Relaxed structures: Cu3BiO6

In Cu3BiO6, every Cu atom was replaced by Ag or Au. Each began in the structure of Cu3BiO6, and the atoms and the lattice relaxed within its symmetry.

Cu3BiO6 (Cmmm), unstable to distortion according to a learned potential, relaxed in PBEsol (VASP):
{"group": "Cmmm", "cell": {"a": 6.748, "b": 9.779, "c": 3.356}, "sites": [["Bi", "2a", 0, 0, 0], ["Cu", "2b", 0, 0.5, 0], ["Cu", "4f", 0.25, 0.25, 0.5], ["O", "4j", 0, 0.1548, 0.5], ["O", "8p", 0.1971, 0.3717, 0]]}

Cu3BiO6 (Cmmm), unstable to distortion according to a learned potential, relaxed in BEEF-vdW (VASP):
{"group": "Cmmm", "cell": {"a": 6.892, "b": 9.992, "c": 3.438}, "sites": [["Bi", "2a", 0, 0, 0], ["Cu", "2b", 0, 0.5, 0], ["Cu", "4f", 0.25, 0.25, 0.5], ["O", "4j", 0, 0.1538, 0.5], ["O", "8p", 0.1968, 0.3722, 0]]}

Ag3BiO6 (Cmmm), unstable to distortion according to a learned potential, relaxed in PBEsol (VASP):
{"group": "Cmmm", "cell": {"a": 7.186, "b": 10.387, "c": 3.565}, "sites": [["Ag", "2b", 0, 0.5, 0], ["Ag", "4f", 0.25, 0.25, 0.5], ["Bi", "2a", 0, 0, 0], ["O", "4j", 0, 0.1502, 0.5], ["O", "8p", 0.2034, 0.3712, 0]]}

Ag3BiO6 (Cmmm), unstable to distortion according to a learned potential, relaxed in BEEF-vdW (VASP):
{"group": "Cmmm", "cell": {"a": 7.316, "b": 10.641, "c": 3.682}, "sites": [["Ag", "2b", 0, 0.5, 0], ["Ag", "4f", 0.25, 0.25, 0.5], ["Bi", "2a", 0, 0, 0], ["O", "4j", 0, 0.1433, 0.5], ["O", "8p", 0.2052, 0.3725, 0]]}

Au3BiO6 (Cmmm), unstable to distortion according to a learned potential, relaxed in PBEsol (VASP):
{"group": "Cmmm", "cell": {"a": 7.189, "b": 10.442, "c": 3.648}, "sites": [["Au", "2b", 0, 0.5, 0], ["Au", "4f", 0.25, 0.25, 0.5], ["Bi", "2a", 0, 0, 0], ["O", "4j", 0, 0.1537, 0.5], ["O", "8p", 0.2023, 0.3696, 0]]}

Au3BiO6 (Cmmm), unstable to distortion according to a learned potential, relaxed in BEEF-vdW (VASP):
{"group": "Cmmm", "cell": {"a": 7.303, "b": 10.662, "c": 3.755}, "sites": [["Au", "2b", 0, 0.5, 0], ["Au", "4f", 0.25, 0.25, 0.5], ["Bi", "2a", 0, 0, 0], ["O", "4j", 0, 0.1512, 0.5], ["O", "8p", 0.2028, 0.3711, 0]]}

Au3BiO6 (Cmmm), held on the lattice of Cu3BiO6, relaxed in r2SCAN (VASP):
{"group": "Cmmm", "cell": {"a": 6.752, "b": 9.81, "c": 3.367}, "sites": [["Au", "2b", 0, 0.5, 0], ["Au", "4f", 0.25, 0.25, 0.5], ["Bi", "2a", 0, 0, 0], ["O", "4j", 0, 0.1529, 0.5], ["O", "8p", 0.2055, 0.3682, 0]]}

Au3BiO6 (Cmmm), held on the lattice of Cu3BiO6, relaxed in PBEsol (VASP):
{"group": "Cmmm", "cell": {"a": 6.747, "b": 9.779, "c": 3.356}, "sites": [["Au", "2b", 0, 0.5, 0], ["Au", "4f", 0.25, 0.25, 0.5], ["Bi", "2a", 0, 0, 0], ["O", "4j", 0, 0.1532, 0.5], ["O", "8p", 0.2058, 0.3682, 0]]}

Au3BiO6 (Cmmm), held on the lattice of Cu3BiO6, relaxed in BEEF-vdW (VASP):
{"group": "Cmmm", "cell": {"a": 6.891, "b": 9.992, "c": 3.438}, "sites": [["Au", "2b", 0, 0.5, 0], ["Au", "4f", 0.25, 0.25, 0.5], ["Bi", "2a", 0, 0, 0], ["O", "4j", 0, 0.1522, 0.5], ["O", "8p", 0.2054, 0.3689, 0]]}
